Relaxed structures: AgVO3

In AgVO3, one V atom in 8 (site 3 of 4) was replaced by Nb, Sn or Ta. All runs used one cell of 40 atoms, in which the atoms and the lattice relaxed.

Nb substituting for V (site 3 of 4) in AgVO3 (P1), 1 in 8, relaxed in r2SCAN:
40
Lattice="-0.001 7.1685 0.0021 -1.9911 0.0026 7.8108 9.0296 -1.7934 0.03" pbc="T T T"
Ag 0.035 -0.005 0.026
Ag 0.041 3.591 0.021
Ag 3.442 1.835 0.695
Ag 3.446 5.325 0.695
O 5.742 3.582 0.891
O 5.654 -0.002 1.129
O 1.021 1.79 1.205
O 0.989 5.381 1.178
Ag 6.739 1.805 2.14
Ag 6.741 5.362 2.138
V 0.721 5.376 2.841
V 0.732 1.795 2.856
O 3.069 1.79 2.907
O 8.057 3.586 2.946
O 3.058 5.383 2.899
O 8.078 -0.001 2.968
O 0.984 -0.007 3.341
O 0.985 3.595 3.324
O 5.39 1.806 4.172
O 5.38 5.367 4.167
V 3.754 1.803 4.415
V 3.744 5.369 4.41
Ag 6.866 -0.006 4.949
O 3.438 3.586 4.933
Ag 6.872 3.592 4.95
O 3.447 0.001 4.954
O 1.287 1.792 4.95
O 1.296 5.379 4.954
V 0.966 -0.002 5.425
V 0.955 3.588 5.433
O -0.653 -0.011 5.715
O -0.675 3.597 5.691
O 3.727 1.844 6.572
O 3.726 5.327 6.574
O 1.667 0.001 6.993
O 5.834 0.001 7.045
O 1.619 3.584 6.987
O 5.741 3.586 6.968
Nb 3.992 0.001 7.144
V 4.06 3.586 7.055

Nb substituting for V (site 3 of 4) in AgVO3 (P1), 1 in 8, relaxed in PBEsol (doubtful: it relaxed to a cell whose proportions differ from the given one's by over 8%):
40
Lattice="-0.0004 7.1606 0.0032 -1.9634 0.0036 7.7123 8.9379 -1.7906 0.038" pbc="T T T"
Ag -0.005 3.588 0.036
Ag -0.01 7.155 0.044
Ag 3.38 1.843 0.668
Ag 3.392 5.303 0.672
O 5.743 3.579 0.916
O 0.931 5.375 1.134
O 5.664 -0.002 1.162
O 0.965 1.791 1.166
Ag 6.702 1.805 2.102
Ag 6.701 5.356 2.105
V 0.72 1.794 2.832
O 3.005 1.785 2.836
V 0.707 5.373 2.812
O 2.991 5.383 2.827
O 7.935 3.582 2.946
O 7.96 0.003 2.979
O 0.958 -0.007 3.309
O 0.964 3.593 3.295
O 5.342 1.806 4.089
O 5.329 5.362 4.084
V 3.707 1.8 4.35
V 3.695 5.367 4.344
O 3.402 0.003 4.886
Ag 6.812 -0.002 4.892
O 1.294 1.789 4.91
O 3.395 3.583 4.861
Ag 6.812 3.587 4.893
O 1.308 5.376 4.913
V 0.977 -0.002 5.377
V 0.972 3.586 5.379
O -0.641 -0.016 5.683
O -0.653 3.6 5.67
O 3.714 1.838 6.485
O 3.713 5.327 6.485
O 5.728 3.583 6.846
O 5.824 0 6.914
O 1.668 3.581 6.943
O 1.687 0.001 6.961
V 4.033 3.583 6.968
Nb 3.968 0.001 7.065

Nb substituting for V (site 3 of 4) in AgVO3 (P1), 1 in 8, relaxed in HSE06 (doubtful: the cells may differ in a second way, such as a distortion that only some of them made, so their differences needn't come from the stated change):
40
Lattice="-0.0019 7.122 -0.0007 -2.1281 -0.0003 7.8754 9.4497 -1.7828 -0.0204" pbc="T T T"
Ag 0.054 0.012 0.043
Ag 0.069 3.549 0.038
Ag 3.563 1.795 0.701
O 6.035 3.558 0.72
Ag 3.572 5.321 0.701
O 5.888 0.003 0.994
O 1.048 1.769 1.336
O 1.014 5.35 1.309
Ag 6.937 1.787 2.097
Ag 6.931 5.331 2.081
O 8.453 -0.016 2.944
V 0.648 1.781 2.941
O 3.298 1.79 2.949
O 8.432 3.567 2.916
V 0.636 5.337 2.922
O 3.292 5.331 2.944
O 0.975 -0.01 3.427
O 0.954 3.569 3.391
O 5.644 1.781 4.124
O 5.64 5.341 4.122
V 4.028 1.788 4.398
V 4.021 5.333 4.395
O 3.711 -0.002 4.942
O 3.73 3.562 4.936
Ag 7.176 3.58 4.943
Ag 7.144 -0.021 4.997
O 1.205 1.787 4.963
O 1.203 5.332 4.969
V 0.924 -0.004 5.469
V 0.85 3.561 5.483
O -0.758 3.563 5.763
O -0.651 -0.005 5.852
O 3.898 1.837 6.53
O 3.895 5.284 6.533
O 1.758 0 6.933
O 1.55 3.559 6.978
V 4.306 3.561 6.993
O 5.959 3.562 6.967
Nb 4.169 0 7.105
O 5.99 -0.001 7.101

Ta substituting for V (site 3 of 4) in AgVO3 (P1), 1 in 8, relaxed in r2SCAN:
40
Lattice="0.0012 7.1772 -0.0007 -1.9888 -0.0011 7.8158 9.0156 -1.7928 0.0299" pbc="T T T"
Ag 0.016 -0.001 0.035
Ag 0.032 3.589 0.024
Ag 3.439 1.84 0.697
Ag 3.444 5.337 0.695
O 5.734 3.588 0.89
O 5.642 0.002 1.127
O 1.016 1.787 1.211
O 0.985 5.388 1.178
Ag 6.73 1.802 2.131
Ag 6.728 5.378 2.13
V 0.717 5.379 2.84
V 0.73 1.797 2.863
O 3.065 1.785 2.908
O 8.039 3.59 2.944
O 3.058 5.392 2.898
O 8.063 0.002 2.982
O 0.985 3.599 3.324
O 0.98 -0.01 3.352
O 5.386 1.819 4.171
O 5.378 5.357 4.166
V 3.752 1.809 4.415
V 3.743 5.368 4.407
O 3.428 3.589 4.931
O 3.459 0 4.962
Ag 6.854 -0.003 4.955
O 1.287 1.792 4.952
Ag 6.865 3.596 4.955
O 1.3 5.385 4.956
V 0.964 -0.004 5.419
V 0.957 3.592 5.435
O -0.647 -0.016 5.728
O -0.672 3.605 5.69
O 3.725 1.848 6.575
O 3.725 5.329 6.577
O 1.691 0.001 6.986
O 5.818 -0.001 7.038
O 1.618 3.588 6.992
O 5.736 3.589 6.974
Ta 3.963 0 7.129
V 4.055 3.589 7.062

Ta substituting for V (site 3 of 4) in AgVO3 (P1), 1 in 8, relaxed in PBEsol (doubtful: it relaxed to a cell whose proportions differ from the given one's by over 8%):
40
Lattice="0.0026 7.17 0.0058 -1.9609 0.0056 7.714 8.9305 -1.7892 0.0385" pbc="T T T"
Ag 8.921 1.799 0.078
Ag 8.916 5.379 0.091
Ag 3.379 1.846 0.671
Ag 3.398 5.308 0.677
O 5.741 3.583 0.919
O 0.93 5.386 1.137
O 5.657 -0.002 1.166
O 0.963 1.797 1.172
Ag 6.696 1.806 2.098
Ag 6.701 5.372 2.104
V 0.719 1.802 2.838
O 3.004 1.786 2.837
V 0.706 5.382 2.814
O 2.992 5.398 2.829
O 7.926 3.594 2.947
O 7.954 0.013 2.992
O 0.956 -0.004 3.317
O 0.966 3.604 3.297
O 5.34 1.823 4.089
O 5.329 5.359 4.086
V 3.708 1.811 4.35
V 3.696 5.371 4.345
O 3.414 0.006 4.893
Ag 6.806 0.003 4.895
O 1.294 1.795 4.913
O 3.39 3.59 4.86
Ag 6.811 3.597 4.897
O 1.313 5.386 4.918
V 0.976 0 5.369
V 0.975 3.595 5.383
O -0.636 -0.017 5.693
O -0.649 3.613 5.671
O 3.715 1.845 6.488
O 3.715 5.332 6.491
O 5.815 0.002 6.907
O 1.668 3.587 6.948
O 5.728 3.589 6.853
O 1.706 0.004 6.955
V 4.034 3.589 6.975
Ta 3.946 0.003 7.053

Ta substituting for V (site 3 of 4) in AgVO3 (P1), 1 in 8, relaxed in HSE06 (doubtful: the cells may differ in a second way, such as a distortion that only some of them made, so their differences needn't come from the stated change):
40
Lattice="0.0004 7.135 0.0005 -2.1126 0.0005 7.8857 9.4011 -1.7833 -0.0148" pbc="T T T"
Ag 0.025 0.018 0.05
Ag 0.048 3.548 0.041
Ag 3.554 1.796 0.707
O 6.015 3.564 0.728
Ag 3.564 5.333 0.705
O 5.856 0.003 1.009
O 1.033 1.772 1.344
O 0.999 5.364 1.312
Ag 6.909 1.78 2.099
Ag 6.902 5.355 2.087
O 8.389 3.578 2.941
V 0.643 5.348 2.929
O 3.26 5.348 2.945
O 8.412 -0.008 2.985
V 0.656 1.789 2.953
O 3.262 1.789 2.951
O 0.975 -0.009 3.44
O 0.959 3.579 3.399
O 5.603 1.799 4.125
O 5.601 5.337 4.125
V 3.991 1.799 4.402
V 3.986 5.337 4.398
O 3.686 3.57 4.936
O 3.687 -0.001 4.953
Ag 7.108 -0.015 5.015
O 1.227 1.791 4.976
Ag 7.147 3.587 4.957
O 1.23 5.345 4.981
V 0.945 -0.003 5.469
V 0.877 3.571 5.494
O -0.728 3.577 5.777
O -0.622 -0.008 5.867
O 3.881 1.846 6.54
O 3.879 5.29 6.544
O 1.793 0.001 6.941
O 1.573 3.567 6.995
V 4.281 3.568 7.009
O 5.935 3.569 6.968
Ta 4.122 0.001 7.1
O 5.966 -0.001 7.092
